Relaxed structures: TiSO5

A uniaxial stress strained TiSO5 along [010]. Positive strain is tensile. The atoms and the rest of the lattice relaxed, so that the only stress is the imposed one.

TiSO5 (Pnma), relaxed in rSCAN (VASP):
{"group": "Pnma", "cell": {"a": 11.09, "b": 5.24, "c": 6.567}, "sites": [["O", "4a", 0, 0, 0], ["O", "4c", 0.0909, 0.75, 0.3284], ["O", "4c", 0.2155, 0.25, 0.9787], ["O", "8d", 0.1263, 0.5198, 0.6366], ["S", "4c", 0.155, 0.75, 0.5238], ["Ti", "4c", 0.0571, 0.25, 0.8426]]}

TiSO5 (Pnma), -2% uniaxial strain along [010], relaxed in PBEsol (VASP):
{"group": "Pnma", "cell": {"a": 11.152, "b": 5.15, "c": 6.634}, "sites": [["O", "4a", 0, 0, 0], ["O", "4c", 0.0912, 0.75, 0.325], ["O", "4c", 0.2148, 0.25, 0.9756], ["O", "8d", 0.1262, 0.5146, 0.6338], ["S", "4c", 0.1553, 0.75, 0.5204], ["Ti", "4c", 0.0572, 0.25, 0.8411]]}

TiSO5 (Pnma), -1% uniaxial strain along [010], relaxed in PBEsol (VASP):
{"group": "Pnma", "cell": {"a": 11.131, "b": 5.202, "c": 6.611}, "sites": [["O", "4a", 0, 0, 0], ["O", "4c", 0.0905, 0.75, 0.3264], ["O", "4c", 0.2148, 0.25, 0.9764], ["O", "8d", 0.1264, 0.5164, 0.6357], ["S", "4c", 0.1551, 0.75, 0.5223], ["Ti", "4c", 0.0571, 0.25, 0.8421]]}

TiSO5 (Pnma), +1% uniaxial strain along [010], relaxed in PBEsol (VASP):
{"group": "Pnma", "cell": {"a": 11.089, "b": 5.307, "c": 6.568}, "sites": [["O", "4a", 0, 0, 0], ["O", "4c", 0.089, 0.75, 0.3291], ["O", "4c", 0.2149, 0.25, 0.9773], ["O", "8d", 0.1267, 0.52, 0.6392], ["S", "4c", 0.1546, 0.75, 0.5258], ["Ti", "4c", 0.0567, 0.25, 0.8441]]}

TiSO5 (Pnma), +2% uniaxial strain along [010], relaxed in PBEsol (VASP):
{"group": "Pnma", "cell": {"a": 11.066, "b": 5.36, "c": 6.548}, "sites": [["O", "4a", 0, 0, 0], ["O", "4c", 0.0882, 0.75, 0.3303], ["O", "4c", 0.2149, 0.25, 0.9775], ["O", "8d", 0.1268, 0.5218, 0.6407], ["S", "4c", 0.1544, 0.75, 0.5275], ["Ti", "4c", 0.0564, 0.25, 0.8452]]}

TiSO5 (Pnma), +2% uniaxial strain along [010], relaxed in rSCAN (VASP):
{"group": "Pnma", "cell": {"a": 11.043, "b": 5.345, "c": 6.529}, "sites": [["O", "4a", 0, 0, 0], ["O", "4c", 0.0893, 0.75, 0.3309], ["O", "4c", 0.2156, 0.25, 0.9794], ["O", "8d", 0.1265, 0.5233, 0.6399], ["S", "4c", 0.1545, 0.75, 0.5272], ["Ti", "4c", 0.0567, 0.25, 0.8448]]}

TiSO5 (Pnma), +2% uniaxial strain along [010], other dimensions held, relaxed in PBEsol (VASP):
{"group": "Pnma", "cell": {"a": 11.11, "b": 5.36, "c": 6.588}, "sites": [["O", "4a", 0, 0, 0], ["O", "4c", 0.0868, 0.75, 0.3317], ["O", "4c", 0.2158, 0.25, 0.9742], ["O", "8d", 0.1273, 0.5219, 0.6401], ["S", "4c", 0.1541, 0.75, 0.5267], ["Ti", "4c", 0.0566, 0.25, 0.8454]]}
